Relaxed structures: CuInSe2

Hydrostatic pressure was applied to CuInSe2. The atoms and the lattice relaxed at each pressure.

CuInSe2 (I-42d), relaxed in MS0 (VASP):
{"group": "I-42d", "cell": {"a": 5.798, "c": 11.645}, "sites": [["Cu", "4a", 0, 0, 0], ["In", "4b", 0, 0, 0.5], ["Se", "8d", 0.2182, 0.75, 0.125]]}

CuInSe2 (I-42d), at 1 GPa, relaxed in r2SCAN (our DFT code):
{"group": "I-42d", "cell": {"a": 5.773, "c": 11.613}, "sites": [["Cu", "4a", 0, 0, 0], ["In", "4b", 0, 0, 0.5], ["Se", "8d", 0.2197, 0.75, 0.125]]}

CuInSe2 (I-42d), at 2 GPa, relaxed in r2SCAN (our DFT code):
{"group": "I-42d", "cell": {"a": 5.745, "c": 11.557}, "sites": [["Cu", "4a", 0, 0, 0], ["In", "4b", 0, 0, 0.5], ["Se", "8d", 0.2191, 0.75, 0.125]]}

CuInSe2 (I-42d), at 4 GPa, relaxed in r2SCAN (our DFT code):
{"group": "I-42d", "cell": {"a": 5.693, "c": 11.459}, "sites": [["Cu", "4a", 0, 0, 0], ["In", "4b", 0, 0, 0.5], ["Se", "8d", 0.2182, 0.75, 0.125]]}

CuInSe2 (I-42d), at 4 GPa, relaxed in MS0 (VASP):
{"group": "I-42d", "cell": {"a": 5.685, "c": 11.444}, "sites": [["Cu", "4a", 0, 0, 0], ["In", "4b", 0, 0, 0.5], ["Se", "8d", 0.2161, 0.75, 0.125]]}
